Relaxed structures: Zr4Ru2N

In Zr4Ru2N, one Zr atom in 16 (6-fold site) was replaced by Ti, Hf or W. All runs used one cell of 28 atoms, in which the atoms and the lattice relaxed.

Zr4Ru2N (Fd-3m), relaxed in r2SCAN (VASP):
{"group": "Fd-3m", "origin": 2, "cell": {"a": 12.368}, "sites": [["N", "16d", 0, 0, 0.5], ["Ru", "32e", 0.0382, 0.0382, 0.2118], ["Zr", "16c", 0, 0, 0], ["Zr", "48f", 0.059, 0.375, 0.875]]}

Ti substituting for Zr (6-fold site) in Zr4Ru2N (Fd-3m), 1 in 16, relaxed in r2SCAN (VASP):
{"group": "R-3m", "cell": {"a": 8.699, "c": 21.374}, "sites": [["N", "3a", 0, 0, 0], ["N", "9d", 0, 0.5, 0.5], ["Ru", "6c", 0, 0, 0.2891], ["Ru", "18h", 0.1076, 0.5538, 0.2604], ["Ti", "3b", 0, 0, 0.5], ["Zr", "9e", 0, 0.5, 0], ["Zr", "18h", 0.0839, 0.5419, 0.853], ["Zr", "18h", 0.0877, 0.5439, 0.6027]]}

Ti substituting for Zr (6-fold site) in Zr4Ru2N (Fd-3m), 1 in 16, relaxed in PBEsol (VASP):
{"group": "R-3m", "cell": {"a": 8.626, "c": 21.193}, "sites": [["N", "3a", 0, 0, 0], ["N", "9d", 0, 0.5, 0.5], ["Ru", "6c", 0, 0, 0.2891], ["Ru", "18h", 0.1085, 0.5542, 0.2603], ["Ti", "3b", 0, 0, 0.5], ["Zr", "9e", 0, 0.5, 0], ["Zr", "18h", 0.0836, 0.5418, 0.853], ["Zr", "18h", 0.0876, 0.5438, 0.6028]]}

Hf substituting for Zr (6-fold site) in Zr4Ru2N (Fd-3m), 1 in 16, relaxed in r2SCAN (VASP):
{"group": "R-3m", "cell": {"a": 8.738, "c": 21.406}, "sites": [["Hf", "3b", 0, 0, 0.5], ["N", "3a", 0, 0, 0], ["N", "9d", 0, 0.5, 0.5], ["Ru", "6c", 0, 0, 0.2883], ["Ru", "18h", 0.1026, 0.5513, 0.2624], ["Zr", "9e", 0, 0.5, 0], ["Zr", "18h", 0.087, 0.5435, 0.8529], ["Zr", "18h", 0.0879, 0.5439, 0.6029]]}

Hf substituting for Zr (6-fold site) in Zr4Ru2N (Fd-3m), 1 in 16, relaxed in PBEsol (VASP):
{"group": "R-3m", "cell": {"a": 8.665, "c": 21.233}, "sites": [["Hf", "3b", 0, 0, 0.5], ["N", "3a", 0, 0, 0], ["N", "9d", 0, 0.5, 0.5], ["Ru", "6c", 0, 0, 0.2885], ["Ru", "18h", 0.1032, 0.5516, 0.2626], ["Zr", "9e", 0, 0.5, 0], ["Zr", "18h", 0.087, 0.5435, 0.853], ["Zr", "18h", 0.0878, 0.5439, 0.603]]}

W substituting for Zr (6-fold site) in Zr4Ru2N (Fd-3m), 1 in 16, relaxed in r2SCAN (VASP):
{"group": "R-3m", "cell": {"a": 8.702, "c": 21.438}, "sites": [["N", "3a", 0, 0, 0], ["N", "9d", 0, 0.5, 0.5], ["Ru", "6c", 0, 0, 0.2887], ["Ru", "18h", 0.1099, 0.5549, 0.2595], ["W", "3b", 0, 0, 0.5], ["Zr", "9e", 0, 0.5, 0], ["Zr", "18h", 0.0842, 0.5421, 0.853], ["Zr", "18h", 0.0874, 0.5437, 0.603]]}

W substituting for Zr (6-fold site) in Zr4Ru2N (Fd-3m), 1 in 16, relaxed in PBEsol (VASP):
{"group": "R-3m", "cell": {"a": 8.624, "c": 21.283}, "sites": [["N", "3a", 0, 0, 0], ["N", "9d", 0, 0.5, 0.5], ["Ru", "6c", 0, 0, 0.2885], ["Ru", "18h", 0.1108, 0.5554, 0.2599], ["W", "3b", 0, 0, 0.5], ["Zr", "9e", 0, 0.5, 0], ["Zr", "18h", 0.0839, 0.542, 0.8531], ["Zr", "18h", 0.0872, 0.5436, 0.6031]]}
